Relaxed structures: NbMoS4

One point defect at a time was put into NbMoS4: Nb vacancy; Mo vacancy; S-on-Mo antisite. The perfect cell has 36 atoms. Its lattice was held, and the atoms relaxed.

NbMoS4 (P-3m1), relaxed in PBE+D3(BJ) (GPAW):
{"group": "P-3m1", "cell": {"a": 3.224, "c": 23.897}, "sites": [["Mo", "2d", "1/3", "2/3", 0.6245], ["Nb", "2d", "1/3", "2/3", 0.1255], ["S", "2d", "1/3", "2/3", 0.311], ["S", "2d", "1/3", "2/3", 0.4398], ["S", "2d", "1/3", "2/3", 0.8078], ["S", "2d", "1/3", "2/3", 0.9409]]}

A neutral Nb vacancy in NbMoS4 (P-3m1), 36-atom cell, relaxed in PBE+D3(BJ) (GPAW):
{"group": "P31m", "cell": {"a": 5.584, "c": 23.897}, "sites": [["Mo", "1a", 0, 0, 0.3752], ["Mo", "2b", "1/3", "2/3", 0.3752], ["Mo", "3c", 0, 0.3336, 0.6253], ["Nb", "2b", "1/3", "2/3", 0.8751], ["Nb", "3c", 0, 0.3336, 0.1244], ["S", "1a", 0, 0, 0.0583], ["S", "1a", 0, 0, 0.1912], ["S", "1a", 0, 0, 0.5609], ["S", "1a", 0, 0, 0.6896], ["S", "2b", "1/3", "2/3", 0.058], ["S", "2b", "1/3", "2/3", 0.1913], ["S", "2b", "1/3", "2/3", 0.5609], ["S", "2b", "1/3", "2/3", 0.6899], ["S", "3c", 0, 0.329, 0.9394], ["S", "3c", 0, 0.3294, 0.8103], ["S", "3c", 0, 0.3333, 0.4396], ["S", "3c", 0, 0.3333, 0.3107]]}

A neutral Mo vacancy in NbMoS4 (P-3m1), 36-atom cell, relaxed in PBE+D3(BJ) (GPAW):
35
Lattice="4.8358 2.792 0 4.8358 -2.792 0 0 0 -23.8974" pbc="T T T"
S 4.822 -0.928 -22.454
S 8.046 -0.928 -22.457
S 6.434 1.864 -22.456
Nb 6.435 -1.858 -20.867
Nb 4.822 0.934 -20.867
Nb 8.046 0.933 -20.867
S 4.822 -0.928 -19.27
S 8.046 -0.928 -19.275
S 6.434 1.864 -19.277
S 8.031 0.834 -16.413
S 1.692 0.97 -16.413
S 4.744 0.997 -16.413
Mo 6.434 1.864 -15.233
Mo 8.046 -0.928 -14.609
S 1.607 0.84 -13.431
S 4.899 0.988 -13.431
S 7.961 0.973 -13.431
S 4.822 -0.928 -10.524
S 8.046 -0.928 -10.523
S 6.434 1.864 -10.518
Mo 6.435 -1.858 -8.981
Mo 4.822 0.934 -8.981
Mo 8.046 0.933 -8.981
S 4.822 -0.928 -7.442
S 8.046 -0.928 -7.441
S 6.434 1.864 -7.441
S 6.434 -1.858 -4.58
S 4.823 0.934 -4.58
S 8.046 0.934 -4.58
Nb 4.822 -0.928 -2.987
Nb 8.046 -0.928 -2.988
Nb 6.434 1.864 -2.987
S 6.435 -1.858 -1.398
S 4.822 0.934 -1.398
S 8.046 0.933 -1.398

A neutral S-on-Mo antisite in NbMoS4 (P-3m1), 36-atom cell, relaxed in PBE+D3(BJ) (GPAW):
{"group": "P31m", "cell": {"a": 5.584, "c": 23.897}, "sites": [["Mo", "2b", "1/3", "2/3", 0.6169], ["Mo", "3c", 0, 0.6666, 0.3754], ["Nb", "1a", 0, 0, 0.1254], ["Nb", "2b", "1/3", "2/3", 0.1254], ["Nb", "3c", 0, 0.6667, 0.8751], ["S", "1a", 0, 0, 0.3108], ["S", "1a", 0, 0, 0.4394], ["S", "1a", 0, 0, 0.6521], ["S", "1a", 0, 0, 0.8081], ["S", "1a", 0, 0, 0.9414], ["S", "2b", "1/3", "2/3", 0.3109], ["S", "2b", "1/3", "2/3", 0.4398], ["S", "2b", "1/3", "2/3", 0.8085], ["S", "2b", "1/3", "2/3", 0.9414], ["S", "3c", 0, 0.6507, 0.6882], ["S", "3c", 0, 0.6539, 0.5559], ["S", "3c", 0, 0.6667, 0.192], ["S", "3c", 0, 0.6667, 0.059]]}
